Relaxed structures: SbNbAs2Cl2

In SbNbAs2Cl2, every Cl atom was replaced by F, Br or I. Each began in the structure of SbNbAs2Cl2, and the atoms and the lattice relaxed within its symmetry.

SbNbAs2Br2 (P-6m2), held on the lattice of SbNbAs2Cl2, relaxed in PBE+D3(BJ) (VASP):
{"group": "P-6m2", "cell": {"a": 3.28, "c": 13.582}, "sites": [["As", "2h", "1/3", "2/3", 0.3637], ["Br", "2g", 0, 0, 0.167], ["Nb", "1b", 0, 0, 0.5], ["Sb", "1c", "1/3", "2/3", 0]]}
